Monoclinic BaV2O5 from first principles

This crystal was built from BaTi2O5 (C2/m) by replacing Ti by V.

r2SCAN: meta-GGA DFT (VASP), gave the structure
PBEsol: plane-wave DFT (VASP), relaxed for itself
PET-OMat-S: machine-learned potential, relaxed for itself

Computing times, on virtual CPUs of a shared Intel Xeon server
Method | k-points | One run
r2SCAN (VASP) | 8×8×3 | 20 min on 16 CPUs
PBEsol (VASP) | 8×8×3 | 21 min on 16 CPUs
PET-OMat-S | n/a | under 1 s on 1 CPU
One run is the wall time to compute the 24-atom cell from scratch, at fixed geometry with those k-points, plus any analysis of its bands, orbitals and charges, which differs between methods.

A machine-learned potential finds that this structure, once disturbed, distorts and gains at least 7 meV per atom. r2SCAN tends to overstate a metal's moments. r2SCAN often misses the gap of magnetic compounds like this one. The density of states is a broadened average over interpolated bands, and can be 20% or more from the value at the Fermi level itself. The spins were started parallel, and another order may lie lower.

data_BaV2O5
_symmetry_space_group_name_H-M 'C2/m'
_symmetry_Int_Tables_number 12
_cell_length_a 16.824
_cell_length_b 3.872
_cell_length_c 9.184
_cell_angle_alpha 90
_cell_angle_beta 103.71
_cell_angle_gamma 90
loop_
_atom_site_label
_atom_site_fract_x
_atom_site_fract_y
_atom_site_fract_z
O1 0 0.5 0.5
O2 0.0389 0 0.7105
O3 0.1748 0 0.1575
O4 0.7619 0 0.0997
O5 0.2855 0 0.6258
O6 0.3452 0 0.3154
O7 0.3929 0 0.0739
O8 0.5597 0 0.2181
V1 0.2895 0 0.1305
V2 0.6673 0 0.1932
V3 0.4599 0 0.2838
Ba1 0 0 0
Ba2 0.123 0 0.4753

Method | Formation energy (eV/atom) | Spin moment per atom (μB) | Volume per atom (Å³) | Density of states within 0.4 eV of E_F (states/eV per atom)
r2SCAN | −2.896 | 0.25 | 12.11 | 0.29
PBEsol | n/a | 0.17 | n/a | 0.54
PET-OMat-S | n/a | n/a | 12.79 | n/a

It has no band gap in r2SCAN, and the states at the Fermi level are mainly V d.

At 0 K, PET-OMat-S finds it unstable, with imaginary vibration at the zone centre (down to 258i cm⁻¹).